Relaxed structures: BaCo2F6

In BaCo2F6, every F atom was replaced by H or Cl. Each began in the structure of BaCo2F6, and the atoms and the lattice relaxed within its symmetry.

BaCo2F6 (P-31m), spin-polarized, relaxed in r2SCAN (VASP):
{"group": "P-31m", "cell": {"a": 5.395, "c": 5.56}, "sites": [["Ba", "1a", 0, 0, 0], ["Co", "2d", "1/3", "2/3", 0.5], ["F", "6k", 0, 0.3682, 0.3002]]}

BaCo2F6 (P-31m), spin-polarized, relaxed in PBEsol (GPAW):
{"group": "P-31m", "cell": {"a": 5.326, "c": 5.632}, "sites": [["Ba", "1a", 0, 0, 0], ["Co", "2d", "1/3", "2/3", 0.5], ["F", "6k", 0, 0.3674, 0.2985]]}

BaCo2H6 (P6/mmm), spin-polarized, relaxed in PBEsol (GPAW):
{"group": "P6/mmm", "cell": {"a": 4.513, "c": 4.89}, "sites": [["Ba", "1a", 0, 0, 0], ["Co", "2d", "1/3", "2/3", 0.5], ["H", "6i", 0, 0.5, 0.2966]]}

BaCo2Cl6 (P-31m), spin-polarized, relaxed in PBEsol (GPAW):
{"group": "P-31m", "cell": {"a": 6.294, "c": 6.499}, "sites": [["Ba", "1a", 0, 0, 0], ["Cl", "6k", 0, 0.3822, 0.2909], ["Co", "2d", "1/3", "2/3", 0.5]]}
